Trigonal Sn2Zn2SeTe3 from first principles

This crystal was modelled from Sn2Ge2SeTe3 (Cm; itself made from GeTe by substitution) by replacing Ge by Zn.

Method
We optimised the atoms and lattice with plane-wave r2SCAN+rVV10 in our DFT code, keeping the symmetry. For comparison we relaxed it with rVV10 (our DFT code).

Computing times, on virtual CPUs of a shared AMD EPYC server
Method | k-points | One run
r2SCAN+rVV10 (our DFT code) | 11×11×11 | 4.9 min on 2 CPUs
r2SCAN+rVV10 (VASP) | 11×11×11 | not given
rVV10 (our DFT code) | 11×11×11 | 2 min on 2 CPUs
r2SCAN+rVV10+SOC (our DFT code) | 11×11×11 | 2.1 min on 6 CPUs
HSE06 (our DFT code) | 10×10×10 | 1.9 min on 16 CPUs
One run is the wall time to compute the 8-atom cell from scratch, at fixed geometry with those k-points, plus any analysis of its bands, orbitals and charges, which differs between methods.

The density of states is a broadened average over interpolated bands, and can be 20% or more from the value at the Fermi level itself.

Structure
The crystal is trigonal, R3m (No. 160, hexagonal axes), with a = 4.242 Å, c = 43.965 Å. Its sites are Zn 3a (0, 0, 0.0216), 3a (0, 0, 0.5172); Se 3a (0, 0, 0.4068); Sn 3a (0, 0, 0.2769), 3a (0, 0, 0.7723); Te 3a (0, 0, 0.6679), 3a (0, 0, 0.9052), 3a (0, 0, 0.1630).

Properties
Formation energy (eV/atom): r2SCAN+rVV10 gives −0.292, rVV10 gives −0.275
Volume per atom (Å³): r2SCAN+rVV10 gives 28.54, rVV10 gives 30.28
Density of states at E_F (states/eV per atom): r2SCAN+rVV10 gives 0.08, rVV10 gives 0.09

It has no band gap in r2SCAN+rVV10. It has none in HSE06 either.